Trigonal NbSn3S4Se4 from first principles

This crystal was built from NbW3S4Se4 (P3m1; itself made from WSe2 by substitution) by replacing W by Sn.

The geometry is from PBE+D3(BJ) (VASP, 450 eV cutoff) under symmetry constraints.

Computing times, on virtual CPUs of a shared server
Method | k-points | One run
PBE+D3(BJ) (VASP) | 11×11×1 | 2.5 min on 2 CPUs
One run is the wall time to compute the 12-atom cell from scratch, at fixed geometry with those k-points, plus any analysis of its bands, orbitals and charges, which differs between methods.

A machine-learned potential finds that this structure, once disturbed, distorts and gains at least 176 meV per atom. The density of states is a broadened average over interpolated bands, and can be 20% or more from the value at the Fermi level itself. The orbitals' densities at the program's own Fermi level add up to more than the PBE+D3(BJ) density of states. Two such values in three are over 10% too low, and some by half. The formation energy's elemental references include the S8 molecule.

The crystal is trigonal (P3m1). Its primitive cell in POSCAR format:
NbSn3S4Se4
1.0
1.7997 -3.1172 0
1.7997 3.1172 0
0 0 23.7012
S Se Nb Sn
4 4 1 3
Direct
0.6667 0.3333 0.4412
0.6667 0.3333 0.3044
0.6667 0.3333 0.9461
0.3333 0.6667 0.6962
0.3333 0.6667 0.193
0.3333 0.6667 0.0574
0.6667 0.3333 0.8035
0.3333 0.6667 0.5536
0.6667 0.3333 0.1252
0.3333 0.6667 0.3729
0.3333 0.6667 0.8783
0.6667 0.3333 0.6281

Property | PBE+D3(BJ)
Formation energy (eV/atom) | −0.350
Volume per atom (Å³) | 22.16
Density of states within 0.4 eV of E_F (states/eV per atom) | 0.40

It has no band gap in PBE+D3(BJ), and the states at the Fermi level are mainly Nb d, Se p and S p.